Crystal record: Bi3InS2Te4 (R3m)

This crystal was modelled from Bi3SbS2Te4 (R3m; itself made from Bi2Te3 by substitution) by replacing Sb by In.

How was it computed?
We optimised the atoms and lattice with plane-wave r2SCAN+D3(BJ) in VASP, keeping the symmetry. We then ran the hybrid HSE06+D3(BJ) (VASP) on the result. For comparison we relaxed it with rev-vdW-DF2 (VASP).

Computing times, on virtual CPUs of a shared Intel Xeon server
Method | k-points | One run
r2SCAN+D3(BJ) (VASP) | 7×7×7 | 2.9 min on 6 CPUs
rev-vdW-DF2 (VASP) | 7×7×7 | 2.6 min on 6 CPUs
OFR2 (VASP) | 7×7×7 | 4.3 min on 2 CPUs
r2SCAN (VASP) | 7×7×7 | 29 min on 2 CPUs
HSE06+D3(BJ) (VASP) | 4×4×4 | 16 min on 16 CPUs
One run is the wall time to compute the 10-atom cell from scratch, at fixed geometry with those k-points, plus any analysis of its bands, orbitals and charges, which differs between methods.

Spin-orbit coupling is left out of the properties listed below, though the crystal holds Bi and Te. The formation energy's elemental references include the S8 molecule.

What does the calculation predict?
Property | Method and value
Band gap (eV) | r2SCAN+D3(BJ) gives 0.34, HSE06+D3(BJ) gives 0.58, rev-vdW-DF2 gives 0.08
Formation energy (eV/atom) | r2SCAN+D3(BJ) gives −0.368, rev-vdW-DF2 gives −0.313
Volume per atom (Å³) | r2SCAN+D3(BJ) gives 30.64, rev-vdW-DF2 gives 30.53
Harmonic-mean electron mass (m_e) | r2SCAN+D3(BJ) gives 0.228

In r2SCAN+D3(BJ) the gap is indirect.

What is known of its stability?
At 0 K, the machine-learned potential PET-OMat-S+D3(BJ) finds no imaginary vibration in a supercell of 40 atoms.

Where are the atoms?
The crystal is trigonal (R3m). Its primitive cell in POSCAR format:
Bi3InS2Te4
1.0
2.101 -3.639 0
-2.101 -3.639 0
0 2.426 -20.0387
S In Te Bi
2 1 4 3
Direct
0.6098 0.6098 0.8295
0.5025 0.5025 0.5074
0.2944 0.2944 0.8833
0.9934 0.9934 0.9802
0.8953 0.8953 0.6858
0.1104 0.1104 0.3311
0.3924 0.3924 0.1771
0.6958 0.6958 0.0875
0.8071 0.8071 0.4213
0.1989 0.1989 0.5968